Relaxed structures: NaFeO2

A uniaxial stress strained NaFeO2 along [0001]. Positive strain is tensile. The atoms and the rest of the lattice relaxed, so that the only stress is the imposed one.

NaFeO2 (R-3m), spin-polarized, relaxed in LDA:
{"group": "R-3m", "cell": {"a": 2.855, "c": 15.221}, "sites": [["Fe", "3b", 0, 0, 0.5], ["Na", "3a", 0, 0, 0], ["O", "6c", 0, 0, 0.2307]]}

NaFeO2 (R-3m), -0.8% uniaxial strain along [0001], spin-polarized, relaxed in LDA:
{"group": "R-3m", "cell": {"a": 2.86, "c": 15.1}, "sites": [["Fe", "3b", 0, 0, 0.5], ["Na", "3a", 0, 0, 0], ["O", "6c", 0, 0, 0.2308]]}

NaFeO2 (R-3m), +0.8% uniaxial strain along [0001], spin-polarized, relaxed in LDA:
{"group": "R-3m", "cell": {"a": 2.85, "c": 15.343}, "sites": [["Fe", "3b", 0, 0, 0.5], ["Na", "3a", 0, 0, 0], ["O", "6c", 0, 0, 0.2306]]}

NaFeO2 (R-3m), +1.6% uniaxial strain along [0001], spin-polarized, relaxed in LDA:
{"group": "R-3m", "cell": {"a": 2.845, "c": 15.465}, "sites": [["Fe", "3b", 0, 0, 0.5], ["Na", "3a", 0, 0, 0], ["O", "6c", 0, 0, 0.2305]]}

NaFeO2 (R-3m), +1.6% uniaxial strain along [0001], other dimensions held, spin-polarized, relaxed in LDA:
{"group": "R-3m", "cell": {"a": 2.855, "c": 15.465}, "sites": [["Fe", "3b", 0, 0, 0.5], ["Na", "3a", 0, 0, 0], ["O", "6c", 0, 0, 0.2302]]}
